Relaxed structures from a DFT study of Sn on Se's site in GeSe2 (I-42d)

They can include metastable forms and reference structures, such as a clean host or a free molecule. Learned potentials proposed many of the starting structures, and made any amorphous part.

A periodic cell (Ge32Se63Sn, charge +1, atomic moments summing to 0.7 μB), relaxed in r2SCAN+rVV10:
96
Lattice="0 -11.5864 -9.6418 -11.5864 0 -9.6418 11.5864 0 -9.6418" pbc="T T T"
Se -1.428 -10.141 -25.402
Se 1.472 -10.149 -22.968
Se -1.415 -7.246 -22.956
Se -4.274 -10.138 -22.93
Ge -2.805 -11.556 -21.748
Ge 2.903 -11.567 -21.716
Ge -2.87 -5.831 -21.741
Se -1.389 -10.131 -20.505
Se 4.357 -10.137 -20.52
Se -4.351 -7.233 -20.527
Se 1.484 -7.24 -20.498
Se -1.443 -4.382 -20.53
Se -7.329 -10.129 -20.307
Ge 0.045 -11.578 -19.292
Ge -5.663 -11.547 -19.327
Ge 0.013 -5.806 -19.323
Ge 11.414 -11.354 -19.046
Se -1.587 -1.55 -18.237
Se 7.225 -10.153 -18.084
Se -4.27 -10.133 -18.057
Se 1.482 -10.13 -18.089
Se -7.196 -7.208 -18.087
Se -1.415 -7.244 -18.099
Se 4.374 -7.239 -18.066
Se -4.342 -4.327 -18.087
Se 1.418 -4.331 -18.103
Sn -9.029 -11.139 -17.729
Ge -11.426 -8.865 -17.077
Ge -0.114 -2.898 -17.001
Ge 0.033 -8.685 -16.895
Ge 5.799 -8.708 -16.865
Ge -5.709 -8.621 -16.92
Ge 5.917 -2.981 -16.813
Se -1.423 -10.112 -15.687
Se 4.351 -10.144 -15.653
Se -10.117 -7.276 -15.734
Se 1.472 -7.254 -15.673
Se 7.256 -7.267 -15.681
Se -4.303 -7.207 -15.677
Se -1.432 -4.328 -15.665
Se 4.311 -4.337 -15.733
Se 1.36 -1.424 -15.729
Se -7.136 -10.076 -15.628
Se -7.227 -4.307 -15.633
Se -4.366 -1.445 -15.644
Ge -2.857 -8.667 -14.478
Ge 2.908 -8.697 -14.461
Ge 8.753 -8.704 -14.531
Ge -8.702 -8.624 -14.459
Ge -2.905 -2.892 -14.474
Ge 2.927 -2.861 -14.51
Ge -8.668 -2.863 -14.431
Se -4.333 -10.117 -13.329
Se -1.431 -7.204 -13.285
Se 4.35 -7.242 -13.267
Se -4.324 -4.345 -13.251
Se 1.477 -4.307 -13.31
Se 7.291 -4.34 -13.275
Se -1.418 -1.484 -13.279
Se 4.349 -1.393 -13.339
Se 1.449 -10.097 -13.203
Se -7.217 -7.247 -13.245
Se -10.101 -4.312 -13.219
Se -7.252 -1.407 -13.18
Ge -2.92 -11.561 -12.073
Ge 2.914 -5.779 -12.081
Ge 2.849 -11.576 -12.005
Ge -8.662 -5.789 -12.048
Ge -2.874 -5.786 -12.046
Se -1.563 -10.067 -10.859
Se 1.436 -7.193 -10.873
Se 4.35 -4.333 -10.874
Se -4.289 -1.402 -10.919
Se 1.471 -1.436 -10.881
Se 7.205 -1.43 -10.905
Se -4.3 -7.253 -10.85
Se -7.193 -4.376 -10.843
Se -1.43 -4.34 -10.846
Se -10.168 -1.28 -10.632
Ge 5.824 -5.759 -9.686
Ge 5.784 0 -9.655
Ge -5.753 -5.831 -9.642
Ge 0.005 -5.77 -9.615
Se -7.054 -1.609 -8.613
Se 1.475 -4.313 -8.452
Se -1.365 -7.254 -8.401
Se -4.277 -4.389 -8.443
Se -1.394 -1.429 -8.435
Se 4.352 -1.448 -8.443
Ge 0.048 -2.876 -7.226
Ge 5.797 -2.884 -7.23
Se -1.397 -4.322 -6.025
Se -4.309 -1.467 -5.997
Se 1.471 -1.43 -5.998
Ge -2.824 -2.895 -4.792
Se -1.427 -1.405 -3.596

A periodic cell (Ge16Se31Sn, charge -2), relaxed in r2SCAN+rVV10:
48
Lattice="-11.5864 0 0 0 -11.5864 0 -5.7932 -5.7932 9.6418" pbc="T T T"
Ge -5.847 -11.612 0.126
Ge -11.581 -5.741 0.076
Se -1.661 -1.624 0.693
Se -4.2 -4.352 1.099
Se -7.159 -7.24 1.201
Se -4.371 -10.179 1.321
Se -1.348 -7.225 1.316
Se -10.198 -4.2 1.281
Se -7.201 -1.566 1.359
Sn -9.64 -10.836 1.605
Ge -11.782 -2.626 2.22
Ge -11.389 -8.78 2.364
Ge -5.76 -8.645 2.488
Ge -5.652 -3.067 2.486
Se -10.754 -12.468 3.42
Se -4.239 -13.056 3.574
Se -13.05 -10.051 3.637
Se -12.951 -4.186 3.602
Se -10.164 -7.189 3.719
Se -4.341 -7.202 3.695
Se -7.17 -10.048 3.79
Se -6.8 -4.555 3.815
Ge -8.73 -2.978 4.276
Ge -14.422 -14.435 4.868
Ge -14.451 -8.657 4.851
Ge -8.726 -8.596 4.908
Se -7.291 -13.144 5.829
Se -10.142 -4.307 5.888
Se -12.991 -7.173 5.986
Se -12.984 -13.041 6.14
Se -10.089 -10.164 6.064
Se -4.291 -10.157 6.066
Se -4.255 -4.282 6.104
Se -7.333 -7.218 6.192
Ge -8.601 -11.736 7.106
Ge -14.466 -5.828 7.249
Ge -8.813 -5.638 7.216
Ge -14.443 -11.582 7.29
Se -16.041 -7.274 8.176
Se -7.221 -10.24 8.349
Se -7.266 -15.888 8.386
Se -10.1 -13.093 8.396
Se -10.247 -7.163 8.438
Se -15.898 -12.982 8.543
Se -12.984 -10.159 8.498
Se -13.115 -15.969 8.582
Ge -11.47 -11.612 9.624
Ge -5.847 -5.812 9.586

A periodic cell (Ge32Se63Sn, charge -2), relaxed in r2SCAN+rVV10:
96
Lattice="0 -11.5864 -9.6418 -11.5864 0 -9.6418 11.5864 0 -9.6418" pbc="T T T"
Ge 0.087 -8.782 -26.489
Se -1.529 -10.114 -25.241
Ge 2.829 -8.575 -24.018
Se -1.488 -7.274 -22.865
Se -4.41 -10.081 -22.807
Se 1.456 -10.085 -22.817
Ge -2.975 -11.536 -21.62
Ge -2.879 -5.818 -21.647
Se -7.293 -10.226 -20.504
Se 4.28 -10.168 -20.537
Se -1.451 -4.322 -20.507
Se -1.495 -10.133 -20.408
Se -4.332 -7.236 -20.408
Se 1.475 -7.099 -20.419
Ge 5.79 -11.547 -19.369
Ge -5.798 -5.776 -19.254
Ge 0.063 -5.617 -19.219
Se -1.686 -1.544 -18.593
Se 4.41 -7.272 -18.194
Se 1.45 -10.129 -18.148
Se 7.268 -10.149 -18.143
Se -1.357 -7.14 -18.07
Se -4.336 -4.31 -18.087
Se -4.46 -10.181 -18.045
Se -7.247 -7.225 -18.042
Se 1.404 -4.098 -17.979
Sn -9.69 -10.618 -17.823
Ge -0.159 -2.474 -17.079
Ge 0.06 -8.652 -16.92
Ge 5.833 -8.689 -16.937
Ge -5.835 -8.678 -16.833
Ge 5.778 -3.059 -16.833
Se 0.97 -0.737 -15.967
Se -1.438 -10.075 -15.758
Se 4.351 -10.117 -15.761
Se -4.337 -7.206 -15.748
Se 1.512 -7.221 -15.716
Se -7.218 -4.303 -15.717
Se -1.29 -4.047 -15.678
Se -4.347 -1.388 -15.681
Se 7.171 -7.233 -15.643
Se -7.266 -10.057 -15.524
Se -10.253 -7.176 -15.506
Se 4.606 -4.51 -15.471
Ge 2.691 -3.023 -14.808
Ge 2.947 -8.676 -14.503
Ge -2.869 -8.626 -14.544
Ge 8.666 -2.936 -14.476
Ge -2.891 -2.809 -14.467
Ge 8.631 -8.683 -14.447
Se -4.359 -10.087 -13.435
Se -1.419 -7.136 -13.405
Se 4.215 -1.591 -13.367
Se 1.478 -10.123 -13.35
Se -10.095 -4.324 -13.282
Se -4.305 -4.308 -13.295
Se -7.227 -1.418 -13.328
Se 4.353 -7.332 -13.162
Se -7.235 -7.203 -13.194
Se 1.476 -4.552 -13.225
Se 7.259 -4.385 -13.215
Se -1.518 -1.402 -13.151
Ge -2.945 -11.53 -12.193
Ge 2.925 -0.091 -12.16
Ge -2.85 -5.76 -12.107
Ge 2.839 -5.92 -11.975
Ge -8.651 -5.716 -12.029
Se -1.509 -10.075 -11.055
Se -10.316 -1.456 -11.123
Se -4.304 -7.228 -10.951
Se 7.149 -1.385 -11.035
Se 1.418 -1.464 -10.91
Se -1.398 -4.399 -10.838
Se 4.311 -4.415 -10.838
Se -7.181 -4.307 -10.836
Se -4.381 -1.445 -10.776
Se 1.434 -7.395 -10.677
Ge -0.104 -11.528 -9.762
Ge -5.723 -5.796 -9.697
Ge 0.01 -0.026 -9.673
Ge -0.036 -5.897 -9.585
Ge -5.903 -0.077 -9.578
Se 1.417 -4.368 -8.472
Se -4.296 -4.338 -8.518
Se 4.383 -1.442 -8.506
Se -1.432 -1.442 -8.424
Se -1.452 -7.261 -8.299
Se -7.309 -1.546 -8.344
Ge -0.009 -2.933 -7.25
Ge 5.821 -2.846 -7.256
Se -4.33 -1.541 -6.108
Se 1.45 -1.481 -6.072
Se -1.436 -4.365 -6.013
Ge 2.921 -2.883 -4.856
Se -1.498 -1.445 -3.681
Ge 2.838 -0.054 -2.486

A periodic cell (Ge32Se63Sn, charge -2), relaxed in r2SCAN+rVV10:
96
Lattice="0 -11.5864 -9.6418 -11.5864 0 -9.6418 11.5864 0 -9.6418" pbc="T T T"
Se -1.421 -10.116 -25.263
Ge -2.838 -8.704 -24.032
Ge 2.824 -8.626 -23.862
Se -4.333 -10.119 -22.818
Se -1.473 -7.182 -22.843
Se 1.424 -10.127 -22.666
Ge -2.966 -5.809 -21.589
Se -7.372 -10.338 -20.589
Se -1.423 -4.288 -20.554
Se 4.362 -10.136 -20.43
Se 1.485 -7.129 -20.411
Se -1.536 -10.166 -20.342
Se -4.353 -7.171 -20.33
Ge 5.886 -11.535 -19.274
Ge -0.003 -5.67 -19.274
Ge -5.792 -5.844 -18.788
Se -4.188 -3.969 -18.369
Se -7.842 -7.901 -18.164
Se -1.294 -1.241 -18.214
Se 7.329 -10.065 -18.092
Se -1.429 -7.155 -18.093
Se 4.412 -7.237 -18.061
Se -4.565 -10.201 -18.031
Se 1.412 -10.122 -18.036
Se 1.434 -4.257 -18.036
Sn -9.22 -10.319 -17.785
Ge -5.621 -2.843 -16.95
Ge -6.127 -8.806 -16.875
Ge -0.012 -8.616 -16.882
Ge -0.018 -2.73 -16.93
Ge -11.339 -8.778 -16.783
Ge 5.871 -8.672 -16.849
Ge 5.764 -2.956 -16.845
Se -4.588 -7.22 -15.948
Se -7.112 -4.409 -15.883
Se -1.558 -10.018 -15.763
Se 4.37 -10.103 -15.706
Se 1.465 -7.223 -15.652
Se -1.392 -4.212 -15.68
Se 7.26 -7.258 -15.566
Se 4.3 -4.346 -15.606
Se -4.324 -1.375 -15.592
Se 1.448 -1.406 -15.583
Se -7.3 -10.186 -15.296
Se -10.273 -7.2 -15.288
Ge -3.081 -8.569 -14.646
Ge -8.556 -3.008 -14.632
Ge 2.932 -8.677 -14.467
Ge -2.867 -2.831 -14.452
Ge 2.866 -2.905 -14.373
Ge 8.653 -2.912 -14.434
Se -1.575 -7.149 -13.479
Se -7.171 -1.497 -13.457
Se 1.485 -10.207 -13.385
Se -4.407 -10.068 -13.392
Se -10.005 -4.334 -13.308
Se -4.336 -4.295 -13.287
Se 4.34 -7.287 -13.172
Se 1.456 -4.412 -13.213
Se 7.219 -4.314 -13.178
Se -7.203 -7.261 -13.087
Se -1.453 -1.454 -13.134
Se 4.319 -1.504 -13.127
Ge -2.89 -11.443 -12.158
Ge -2.912 -5.765 -12.1
Ge -8.625 -5.735 -11.991
Ge -2.93 -0.008 -11.979
Ge 2.931 -5.812 -11.933
Ge 2.901 -0.024 -11.923
Se -10.298 -1.534 -11.125
Se -1.44 -10.063 -10.967
Se 1.32 -7.297 -10.944
Se -4.296 -7.228 -10.854
Se 7.298 -1.336 -10.932
Se -1.453 -4.409 -10.823
Se -7.17 -4.31 -10.789
Se -4.384 -1.496 -10.83
Se 4.353 -4.461 -10.699
Se 1.455 -1.459 -10.711
Ge 0.268 -11.357 -9.777
Ge -5.882 -0.1 -9.657
Ge -0.048 -5.898 -9.606
Ge -5.737 -5.8 -9.625
Ge -0.029 -0.014 -9.561
Se 1.416 -4.41 -8.472
Se -4.322 -4.38 -8.371
Se -7.304 -1.543 -8.418
Se -1.455 -1.478 -8.361
Se 4.455 -1.34 -8.374
Se -1.349 -7.324 -8.273
Ge -0.017 -2.992 -7.232
Se 1.502 -1.568 -6.103
Se -1.477 -4.376 -5.976
Se -4.386 -1.496 -6.029
Se -1.5 -1.374 -3.719
Ge 2.849 -0.213 -2.601

A periodic cell (Ge16Se31Sn, charge -2), relaxed in r2SCAN+rVV10:
48
Lattice="-11.5864 0 0 0 -11.5864 0 -5.7932 -5.7932 9.6418" pbc="T T T"
Ge -11.515 -0.266 0.142
Se -7.176 -1.431 0.944
Se -4.288 -10.234 1.175
Se -7.119 -7.261 1.22
Se -1.425 -7.202 1.226
Se -10.213 -4.355 1.221
Se -4.402 -4.347 1.187
Se -1.55 -1.665 1.248
Sn -9.459 -10.896 1.642
Ge -11.338 -8.752 2.151
Ge -5.567 -8.704 2.339
Ge -5.904 -2.847 2.301
Ge -11.704 -3.023 2.497
Se -4.387 -13.077 3.542
Se -7.33 -4.344 3.508
Se -12.855 -9.98 3.641
Se -10.139 -7.185 3.599
Se -4.205 -7.21 3.599
Se -7.068 -10.022 3.657
Se -13.109 -4.483 3.715
Se -10.302 -13.185 3.812
Ge -8.647 -8.572 4.75
Ge -3.044 -3.004 4.795
Ge -14.316 -8.594 4.852
Ge -8.697 -2.989 4.882
Se -4.581 -4.441 5.831
Se -4.226 -10.167 5.891
Se -10.058 -10.143 5.883
Se -7.13 -7.222 5.909
Se -7.235 -13.08 6.006
Se -13.155 -13.228 6.081
Se -10.038 -4.449 6.165
Se -13.107 -7.061 6.268
Ge -14.498 -11.623 7.197
Ge -8.676 -11.579 7.156
Ge -8.514 -5.902 7.329
Ge -14.889 -5.812 7.34
Se -16.235 -7.519 8.192
Se -16.011 -12.973 8.417
Se -10.143 -13.023 8.35
Se -13.042 -10.169 8.375
Se -7.281 -10.115 8.364
Se -7.061 -16.078 8.545
Se -9.753 -7.378 8.607
Se -14.243 -15.791 8.947
Ge -11.544 -5.644 9.121
Ge -11.575 -11.589 9.575
Ge -5.88 -11.55 9.624

A periodic cell (Ge16Se31Sn), relaxed in r2SCAN+rVV10:
48
Lattice="-11.5864 0 0 0 -11.5864 0 -5.7932 -5.7932 9.6418" pbc="T T T"
Ge -5.763 -5.746 0.044
Ge -0.14 -5.769 0.14
Sn -9.406 -9.512 0.816
Se -4.405 -10.145 1.17
Se -10.168 -4.366 1.246
Se -7.237 -1.487 1.196
Se -1.264 -1.341 1.151
Se -7.22 -7.142 1.301
Se -4.343 -4.323 1.282
Se -1.581 -7.135 1.377
Ge -11.572 -8.68 2.341
Ge -5.869 -8.76 2.409
Ge -11.573 -2.845 2.413
Ge -5.793 -2.879 2.477
Se -13.072 -10.202 3.505
Se -7.522 -10.128 3.483
Se -4.349 -12.995 3.647
Se -13.024 -4.277 3.633
Se -10.138 -13.018 3.664
Se -4.429 -7.42 3.707
Se -7.252 -4.307 3.672
Se -10.323 -7.166 3.806
Ge -14.488 -14.459 4.838
Ge -14.469 -8.869 4.809
Ge -8.692 -14.451 4.881
Ge -8.833 -8.616 4.853
Se -13.035 -7.313 5.879
Se -7.265 -7.308 6.038
Se -4.318 -4.375 6
Se -13.047 -13.097 6.146
Se -7.261 -12.994 6.072
Se -10.186 -10.159 6.055
Se -4.33 -10.247 6.12
Se -10.108 -4.338 6.085
Ge -14.512 -5.966 7.11
Ge -14.483 -11.669 7.346
Ge -8.714 -11.555 7.268
Ge -8.634 -5.789 7.263
Se -15.993 -7.365 8.244
Se -12.988 -16.097 8.266
Se -7.188 -15.982 8.465
Se -16.102 -13.073 8.505
Se -10.142 -13.006 8.492
Se -13.089 -10.152 8.519
Se -7.254 -10.111 8.457
Se -10.085 -7.267 8.455
Ge -17.062 -17.286 9.63
Ge -11.572 -5.872 9.619

A periodic cell (Ge16Se31Sn), relaxed in r2SCAN+rVV10:
48
Lattice="-11.5864 0 0 0 -11.5864 0 -5.7932 -5.7932 9.6418" pbc="T T T"
Ge -5.754 -11.527 0.024
Ge -11.649 -11.43 0.236
Se -1.382 -7.541 0.938
Se -7.098 -1.6 1.097
Se -1.617 -1.513 1.136
Se -4.242 -10.109 1.165
Se -7.065 -7.188 1.211
Se -4.194 -4.364 1.229
Se -10.348 -4.466 1.329
Sn -9.216 -10.942 1.707
Ge -5.621 -8.635 2.429
Ge -5.695 -2.989 2.433
Ge -11.828 -2.935 2.383
Se -9.727 -8.277 2.588
Ge -12.034 -7.429 3.223
Se -7.332 -4.347 3.495
Se -10.336 -13.069 3.623
Se -12.944 -9.753 3.623
Se -4.4 -13.07 3.701
Se -6.886 -10.213 3.732
Se -4.301 -7.195 3.747
Se -13.133 -4.353 3.765
Ge -8.622 -8.809 4.631
Ge -8.728 -2.889 4.739
Ge -14.568 -14.492 4.964
Ge -14.515 -8.706 4.971
Se -7.334 -7.237 5.835
Se -7.283 -12.985 5.879
Se -10.151 -10.137 5.864
Se -10.174 -4.388 5.883
Se -13.053 -13.06 6.075
Se -4.323 -10.155 6.179
Se -4.458 -4.31 6.182
Se -13.157 -7.196 6.255
Ge -8.708 -11.546 7.129
Ge -8.706 -5.782 7.139
Ge -14.43 -11.599 7.327
Ge -14.709 -5.851 7.405
Se -10.112 -13.028 8.306
Se -7.27 -10.106 8.306
Se -10.256 -7.169 8.301
Se -7.338 -15.946 8.407
Se -15.928 -12.987 8.504
Se -12.961 -10.143 8.493
Se -16.204 -7.261 8.501
Se -13.34 -15.949 8.773
Ge -11.425 -11.563 9.614
Ge -5.952 -11.61 9.604

A periodic cell (Ge32Se63Sn, charge +2), relaxed in r2SCAN+rVV10:
96
Lattice="0 -11.5864 -9.6418 -11.5864 0 -9.6418 11.5864 0 -9.6418" pbc="T T T"
Se -1.576 -10.248 -25.324
Ge 2.873 -8.827 -24.225
Se 1.437 -10.207 -22.976
Se -1.4 -7.237 -22.966
Se -4.273 -10.128 -22.899
Ge -2.765 -11.552 -21.761
Ge -2.836 -5.801 -21.732
Se 4.352 -10.122 -20.556
Se -1.358 -10.127 -20.512
Se 1.469 -7.26 -20.528
Se -4.3 -7.217 -20.517
Se -1.411 -4.351 -20.524
Se -7.257 -10.085 -20.269
Ge -5.587 -11.547 -19.362
Ge 0.057 -11.576 -19.277
Ge 5.776 -11.563 -19.312
Ge -5.706 -5.75 -19.301
Ge 0.043 -5.789 -19.336
Ge 11.334 -11.117 -19.01
Se 1.46 -4.272 -18.17
Se -4.195 -10.159 -18.069
Se 1.505 -10.125 -18.091
Se 7.198 -10.112 -18.105
Se -7.134 -7.219 -18.07
Se -1.376 -7.213 -18.088
Se 4.348 -7.23 -18.081
Se -4.322 -4.287 -18.058
Se -1.516 -1.347 -18.087
Sn -8.777 -11.186 -17.619
Ge 11.405 -9.102 -17.218
Ge -0.03 -2.847 -17.004
Ge 0.067 -8.668 -16.898
Ge 5.775 -8.687 -16.866
Ge -5.639 -8.648 -16.929
Ge 5.907 -3.006 -16.79
Se -10.039 -7.75 -16.232
Se -1.377 -10.103 -15.683
Se -4.265 -7.217 -15.68
Se 1.487 -7.227 -15.666
Se 7.232 -7.235 -15.683
Se 4.32 -4.373 -15.708
Se -1.402 -4.276 -15.729
Se 1.453 -1.445 -15.687
Se -6.955 -10.201 -15.586
Se 4.354 -10.133 -15.635
Se -7.228 -4.263 -15.609
Se -4.365 -1.413 -15.631
Ge -2.804 -8.657 -14.476
Ge 2.918 -8.671 -14.454
Ge 8.704 -8.653 -14.499
Ge -2.88 -2.868 -14.497
Ge 2.957 -2.909 -14.448
Se -7.341 -7.246 -13.485
Se -4.289 -10.087 -13.305
Se -1.396 -7.163 -13.301
Se -10.163 -4.316 -13.259
Se -4.298 -4.329 -13.285
Se 1.486 -4.335 -13.257
Se 7.3 -4.329 -13.252
Se -1.38 -1.492 -13.278
Se 4.367 -1.411 -13.296
Se 1.444 -10.068 -13.204
Se 4.365 -7.252 -13.226
Se -7.324 -1.419 -13.07
Ge -2.906 -11.575 -12.076
Ge -8.723 -5.829 -12.145
Ge -2.878 -5.788 -12.065
Ge 2.899 -0.003 -12.057
Ge 2.932 -5.797 -12.028
Ge 2.851 -11.475 -11.95
Se -7.208 -4.432 -10.964
Se -4.257 -1.418 -10.969
Se -1.625 -9.967 -10.896
Se -4.348 -7.26 -10.924
Se 1.475 -1.45 -10.854
Se 7.227 -1.416 -10.881
Se 1.44 -7.23 -10.849
Se -1.449 -4.37 -10.804
Se 4.356 -4.348 -10.816
Se -10.218 -1.017 -10.432
Ge -5.787 -5.846 -9.694
Ge -0.002 -5.815 -9.607
Se -7.018 -1.623 -8.674
Se -1.471 -7.3 -8.463
Se -4.325 -4.363 -8.51
Se 1.455 -4.388 -8.391
Se -1.389 -1.44 -8.445
Se 4.349 -1.422 -8.45
Ge 0.041 -2.885 -7.22
Ge 5.794 -2.848 -7.221
Se -1.425 -4.317 -6.034
Se -4.323 -1.468 -6
Se 1.456 -1.417 -6.006
Ge -2.83 -2.889 -4.79
Ge 2.878 -2.847 -4.771
Se -1.41 -1.394 -3.615

A periodic cell (Ge16Se31Sn, charge -1, atomic moments summing to 0.7 μB), relaxed in r2SCAN+rVV10:
48
Lattice="-11.5864 0 0 0 -11.5864 0 -5.7932 -5.7932 9.6418" pbc="T T T"
Ge -5.766 -5.831 0.025
Ge -5.886 -11.579 0.061
Ge -11.602 -5.781 0.09
Se -1.661 -1.565 0.862
Se -7.236 -7.259 1.241
Se -4.292 -4.388 1.186
Se -4.413 -10.169 1.268
Se -1.357 -7.27 1.323
Se -10.215 -4.239 1.265
Se -7.248 -1.548 1.261
Sn -9.586 -10.824 1.61
Ge -11.785 -2.732 2.265
Ge -11.381 -8.8 2.385
Ge -5.745 -3 2.448
Ge -5.793 -8.664 2.478
Se -10.557 -12.662 3.47
Se -4.338 -13.055 3.601
Se -13.04 -10.097 3.614
Se -13.013 -4.245 3.624
Se -4.338 -7.245 3.667
Se -7.11 -4.425 3.694
Se -7.189 -10.045 3.821
Se -10.194 -7.195 3.756
Ge -8.721 -2.826 4.637
Ge -14.462 -8.715 4.839
Ge -14.492 -14.459 4.855
Ge -8.744 -8.59 4.94
Se -7.235 -13.054 6.009
Se -13.041 -7.198 5.987
Se -10.17 -4.273 5.98
Se -4.35 -4.319 6.041
Se -13.034 -13.073 6.107
Se -10.127 -10.166 6.077
Se -4.322 -10.182 6.056
Se -7.318 -7.213 6.187
Ge -8.66 -11.653 7.226
Ge -14.557 -5.861 7.208
Ge -14.472 -11.605 7.277
Ge -8.778 -5.657 7.252
Se -16.085 -7.321 8.191
Se -7.248 -10.197 8.447
Se -10.257 -7.152 8.421
Se -13.204 -15.972 8.528
Se -7.27 -15.91 8.463
Se -10.135 -13.069 8.453
Se -15.93 -13.007 8.522
Se -13.03 -10.176 8.496
Ge -5.818 -5.84 9.629

A periodic cell (Ge32Se63Sn, charge -1, atomic moments summing to 0.7 μB), relaxed in r2SCAN+rVV10:
96
Lattice="0 -11.5864 -9.6418 -11.5864 0 -9.6418 11.5864 0 -9.6418" pbc="T T T"
Ge 0.18 -8.814 -26.465
Se -1.476 -10.124 -25.261
Ge -2.927 -8.712 -24.094
Ge 2.88 -8.561 -23.994
Se -1.492 -7.26 -22.886
Se -4.393 -10.113 -22.837
Se 1.477 -10.095 -22.846
Ge -2.916 -5.814 -21.691
Ge -2.945 -11.55 -21.644
Se -7.333 -10.171 -20.49
Se 4.311 -10.118 -20.452
Se -4.374 -7.231 -20.463
Se -1.482 -4.343 -20.523
Se -1.481 -10.131 -20.435
Se 1.464 -7.14 -20.434
Ge -5.866 -11.578 -19.255
Ge 0 -11.581 -19.279
Ge 5.797 -11.549 -19.3
Ge 0.004 -5.692 -19.258
Se -1.666 -1.559 -18.475
Se 1.435 -10.112 -18.094
Se 7.259 -10.137 -18.083
Se -1.422 -7.174 -18.075
Se 4.384 -7.238 -18.109
Se -4.351 -4.327 -18.086
Se -4.419 -10.138 -18.046
Se -7.258 -7.218 -18.041
Se 1.375 -4.189 -18.038
Sn -9.6 -10.722 -17.747
Ge -0.177 -2.655 -17.047
Ge 5.813 -8.682 -16.888
Ge 0.014 -8.643 -16.892
Ge 5.8 -2.956 -16.852
Ge -5.805 -8.641 -16.839
Se 1.094 -1.006 -15.882
Se -1.459 -10.074 -15.709
Se 4.342 -10.108 -15.702
Se -4.329 -7.187 -15.703
Se 1.469 -7.21 -15.694
Se -7.219 -4.317 -15.683
Se -4.342 -1.42 -15.659
Se 7.207 -7.247 -15.633
Se 4.391 -4.354 -15.609
Se -1.356 -4.171 -15.645
Se -7.216 -10.029 -15.516
Se -10.214 -7.181 -15.488
Ge 2.806 -2.82 -14.573
Ge 2.913 -8.659 -14.486
Ge -2.888 -8.629 -14.491
Ge 8.67 -2.906 -14.466
Ge -2.905 -2.852 -14.439
Se -4.354 -10.089 -13.348
Se 1.462 -10.107 -13.31
Se -1.439 -7.166 -13.319
Se 7.232 -4.355 -13.251
Se -10.09 -4.334 -13.265
Se 4.322 -1.453 -13.256
Se -7.232 -1.404 -13.311
Se 4.337 -7.245 -13.232
Se 1.46 -4.389 -13.238
Se -4.324 -4.323 -13.238
Se -1.501 -1.434 -13.165
Se -7.207 -7.202 -13.14
Ge -2.919 -11.528 -12.123
Ge 2.921 -0.001 -12.052
Ge -2.87 -5.771 -12.045
Ge 2.86 -5.827 -12.024
Ge -8.656 -5.724 -12
Se -10.298 -1.477 -11.101
Se 7.166 -1.381 -10.968
Se -1.482 -10.108 -10.935
Se -4.312 -7.227 -10.859
Se 1.439 -1.426 -10.858
Se 1.441 -7.301 -10.777
Se -1.412 -4.388 -10.801
Se 4.319 -4.371 -10.834
Se -7.207 -4.301 -10.791
Se -4.39 -1.412 -10.795
Ge -0.055 -11.583 -9.686
Ge -0.01 -5.865 -9.573
Ge -5.752 -5.785 -9.644
Ge 5.776 -5.778 -9.626
Se -4.311 -4.353 -8.435
Se 1.434 -4.349 -8.442
Se -7.26 -1.492 -8.405
Se -1.432 -1.439 -8.416
Se 4.375 -1.432 -8.45
Se -1.361 -7.317 -8.312
Ge -0.002 -2.915 -7.227
Ge 5.813 -2.868 -7.233
Se -1.45 -4.347 -6.012
Se -4.351 -1.476 -6.046
Se 1.448 -1.467 -6.035
Ge 2.922 -2.882 -4.833
Se -1.491 -1.434 -3.653
Ge 2.834 -0.045 -2.466

A periodic cell (Ge16Se31Sn, charge +1, atomic moments summing to 0.7 μB), relaxed in r2SCAN+rVV10:
48
Lattice="-11.5864 0 0 0 -11.5864 0 -5.7932 -5.7932 9.6418" pbc="T T T"
Ge -0.066 -5.754 0.003
Ge -5.838 -0.041 0.01
Sn -9.482 -9.939 1.059
Se -1.389 -1.427 1.149
Se -4.42 -10.154 1.192
Se -7.299 -7.216 1.241
Se -1.471 -7.205 1.216
Se -4.423 -4.379 1.231
Se -10.159 -4.344 1.182
Se -7.29 -1.503 1.166
Ge -5.878 -8.726 2.379
Ge -11.474 -8.519 2.391
Ge -11.624 -2.911 2.375
Ge -5.845 -2.917 2.435
Se -12.947 -10.099 3.473
Se -7.554 -10.099 3.483
Se -4.368 -13.051 3.58
Se -10.225 -13.033 3.625
Se -4.433 -7.375 3.649
Se -13.06 -4.351 3.585
Se -7.321 -4.321 3.636
Se -10.252 -7.048 3.813
Ge -2.856 -8.798 4.75
Ge -8.734 -14.431 4.838
Ge -2.929 -2.922 4.783
Ge -8.849 -8.579 4.899
Se -4.313 -10.25 5.947
Se -13.049 -7.263 5.918
Se -13.051 -13.123 6.036
Se -7.298 -12.982 6.022
Se -4.394 -4.377 5.955
Se -10.228 -10.126 6.055
Se -7.274 -7.272 6.063
Se -10.143 -4.311 6.091
Ge -14.605 -5.942 7.088
Ge -14.494 -11.68 7.216
Ge -8.748 -11.554 7.241
Ge -8.659 -5.748 7.265
Se -16.035 -7.424 8.19
Se -13.227 -16.037 8.444
Se -16.052 -13.057 8.415
Se -13.119 -10.183 8.436
Se -7.276 -10.111 8.41
Se -10.184 -7.198 8.408
Se -7.178 -15.985 8.506
Se -10.17 -13.026 8.451
Ge -11.637 -11.585 9.624
Ge -17.182 -5.882 9.609
